Tetragonal SrCoCdGa2 from first principles

This crystal was derived from SrCoZnGa2 (P4/mmm) by replacing Zn by Cd.

We optimised the atoms and lattice with plane-wave r2SCAN in VASP, keeping the symmetry. For comparison we relaxed it with the machine-learned potential MACE-MPA-0.

Computing times, on virtual CPUs of a shared Intel Xeon server
Method | k-points | One run
r2SCAN (VASP) | 8×8×8 | 4.2 min on 2 CPUs
TM (VASP) | 8×8×8 | 2.2 min on 4 CPUs
MACE-MPA-0 | n/a | under 1 s on 1 CPU
One run is the wall time to compute the 5-atom cell from scratch, at fixed geometry with those k-points, plus any analysis of its bands, orbitals and charges, which differs between methods.

A machine-learned potential finds that this structure, once disturbed, distorts and gains at least 18 meV per atom. The properties listed below are for a state with no moment on Co. Optical values are for the mean permittivity over polarisations, from direct transitions, broadened by 0.1 eV or more, and lack excitons, local fields and phonons. They have a k-mesh of their own (14×14×14), which can leave them a few per cent off. Free electrons have Gaussian fillings of 0.2 eV here, and an assumed damping of 0.1 eV. In tests on known metals, the reflectance of orange or red light was typically 5 points off, but up to 30 in coloured ones such as copper and gold. In tests on known crystals, the index and extinction at 193 nm were typically 0.1 off, and at times 0.6. The density of states is a broadened average over interpolated bands, and can be 20% or more from the value at the Fermi level itself.

data_SrCoCdGa2
_symmetry_space_group_name_H-M 'P4/mmm'
_symmetry_Int_Tables_number 123
_cell_length_a 4.607
_cell_length_b 4.607
_cell_length_c 4.996
_cell_angle_alpha 90
_cell_angle_beta 90
_cell_angle_gamma 90
loop_
_atom_site_label
_atom_site_fract_x
_atom_site_fract_y
_atom_site_fract_z
Co1 0.5 0.5 0.5
Cd1 0.5 0.5 0
Ga1 0 0.5 0.5
Sr1 0 0 0

At 0 K, MACE-MPA-0 finds it unstable, with imaginary vibration in a supercell of 40 atoms (down to 27i cm⁻¹).

Property | Method and value
Formation energy (eV/atom) | r2SCAN gives −0.237, MACE-MPA-0 gives −0.282
Volume per atom (Å³) | r2SCAN gives 21.21, MACE-MPA-0 gives 21.76
Reflectance at 589 nm (%) | r2SCAN gives 53.0
Refractive index at 589 nm | r2SCAN gives 4.36
Extinction coefficient at 193 nm | r2SCAN gives 1.93
Bulk modulus (GPa) | MACE-MPA-0 gives 63
Density of states at E_F (states/eV per atom) | r2SCAN gives 0.70

It has no band gap in r2SCAN, and the states at the Fermi level are mainly Co d.